Relaxed structures: GaAlP2

In GaAlP2, every P atom was replaced by As or Sb. Each began in the structure of GaAlP2, and the atoms and the lattice relaxed within its symmetry.

GaAlP2 (R3m), relaxed in PBEsol (VASP):
{"group": "R3m", "cell": {"a": 3.838, "c": 19.323}, "sites": [["Al", "3a", 0, 0, 0.5649], ["Ga", "3a", 0, 0, 0.4352], ["P", "3a", 0, 0, 0.0572], ["P", "3a", 0, 0, 0.9427]]}

GaAlP2 (R3m), relaxed in LDA (Quantum ESPRESSO):
{"group": "R3m", "cell": {"a": 3.805, "c": 19.151}, "sites": [["Al", "3a", 0, 0, 0.5647], ["Ga", "3a", 0, 0, 0.4353], ["P", "3a", 0, 0, 0.0575], ["P", "3a", 0, 0, 0.9426]]}

GaAlP2 (R3m), relaxed in LAK (VASP):
{"group": "R3m", "cell": {"a": 3.892, "c": 19.484}, "sites": [["Al", "3a", 0, 0, 0.4339], ["Ga", "3a", 0, 0, 0.5649], ["P", "3a", 0, 0, 0.0573], ["P", "3a", 0, 0, 0.9439]]}

GaAlP2 (R3m), relaxed in vdW-DF-cx (SIESTA):
{"group": "R3m", "cell": {"a": 3.878, "c": 19.494}, "sites": [["Al", "3a", 0, 0, 0.5652], ["Ga", "3a", 0, 0, 0.4355], ["P", "3a", 0, 0, 0.0571], ["P", "3a", 0, 0, 0.9422]]}

GaAlAs2 (R3m), relaxed in PBEsol (VASP):
{"group": "R3m", "cell": {"a": 4.012, "c": 20.076}, "sites": [["Al", "3a", 0, 0, 0.4372], ["As", "3a", 0, 0, 0.0615], ["As", "3a", 0, 0, 0.9389], ["Ga", "3a", 0, 0, 0.5623]]}

GaAlAs2 (R3m), relaxed in LDA (Quantum ESPRESSO):
{"group": "R3m", "cell": {"a": 3.975, "c": 19.895}, "sites": [["Al", "3a", 0, 0, 0.5626], ["As", "3a", 0, 0, 0.0613], ["As", "3a", 0, 0, 0.9383], ["Ga", "3a", 0, 0, 0.4378]]}

GaAlAs2 (R3m), relaxed in LAK (VASP):
{"group": "R3m", "cell": {"a": 4.075, "c": 20.32}, "sites": [["Al", "3a", 0, 0, 0.4364], ["As", "3a", 0, 0, 0.0614], ["As", "3a", 0, 0, 0.9397], ["Ga", "3a", 0, 0, 0.5625]]}

GaAlAs2 (R3m), relaxed in vdW-DF-cx (SIESTA):
{"group": "R3m", "cell": {"a": 4.054, "c": 20.26}, "sites": [["Al", "3a", 0, 0, 0.563], ["As", "3a", 0, 0, 0.0611], ["As", "3a", 0, 0, 0.9379], ["Ga", "3a", 0, 0, 0.438]]}

GaAlSb2 (R3m), relaxed in PBEsol (VASP):
{"group": "R3m", "cell": {"a": 4.351, "c": 21.453}, "sites": [["Al", "3a", 0, 0, 0.5583], ["Ga", "3a", 0, 0, 0.4415], ["Sb", "3a", 0, 0, 0.0662], ["Sb", "3a", 0, 0, 0.934]]}

GaAlSb2 (R3m), relaxed in LDA (Quantum ESPRESSO):
{"group": "R3m", "cell": {"a": 4.302, "c": 21.227}, "sites": [["Al", "3a", 0, 0, 0.5582], ["Ga", "3a", 0, 0, 0.4416], ["Sb", "3a", 0, 0, 0.0663], ["Sb", "3a", 0, 0, 0.9339]]}

GaAlSb2 (R3m), relaxed in LAK (VASP):
{"group": "R3m", "cell": {"a": 4.439, "c": 21.87}, "sites": [["Al", "3a", 0, 0, 0.5587], ["Ga", "3a", 0, 0, 0.4421], ["Sb", "3a", 0, 0, 0.0656], ["Sb", "3a", 0, 0, 0.9336]]}

GaAlSb2 (R3m), relaxed in vdW-DF-cx (SIESTA):
{"group": "R3m", "cell": {"a": 4.385, "c": 21.627}, "sites": [["Al", "3a", 0, 0, 0.5586], ["Ga", "3a", 0, 0, 0.4417], ["Sb", "3a", 0, 0, 0.0659], ["Sb", "3a", 0, 0, 0.9337]]}

GaAlAs2 (R3m), held on the lattice of GaAlP2, relaxed in PBEsol (VASP):
{"group": "R3m", "cell": {"a": 3.838, "c": 19.323}, "sites": [["Al", "3a", 0, 0, 0.5619], ["As", "3a", 0, 0, 0.0615], ["As", "3a", 0, 0, 0.9386], ["Ga", "3a", 0, 0, 0.4381]]}

GaAlAs2 (R3m), held on the lattice of GaAlP2, relaxed in LDA (Quantum ESPRESSO):
{"group": "R3m", "cell": {"a": 3.805, "c": 19.152}, "sites": [["Al", "3a", 0, 0, 0.5618], ["As", "3a", 0, 0, 0.0616], ["As", "3a", 0, 0, 0.9384], ["Ga", "3a", 0, 0, 0.4382]]}

GaAlAs2 (R3m), held on the lattice of GaAlP2, relaxed in LAK (VASP):
{"group": "R3m", "cell": {"a": 3.893, "c": 19.48}, "sites": [["Al", "3a", 0, 0, 0.5629], ["As", "3a", 0, 0, 0.0608], ["As", "3a", 0, 0, 0.9384], ["Ga", "3a", 0, 0, 0.4379]]}

GaAlAs2 (R3m), held on the lattice of GaAlP2, relaxed in vdW-DF-cx (SIESTA):
{"group": "R3m", "cell": {"a": 3.878, "c": 19.494}, "sites": [["Al", "3a", 0, 0, 0.4378], ["As", "3a", 0, 0, 0.062], ["As", "3a", 0, 0, 0.9386], ["Ga", "3a", 0, 0, 0.5616]]}
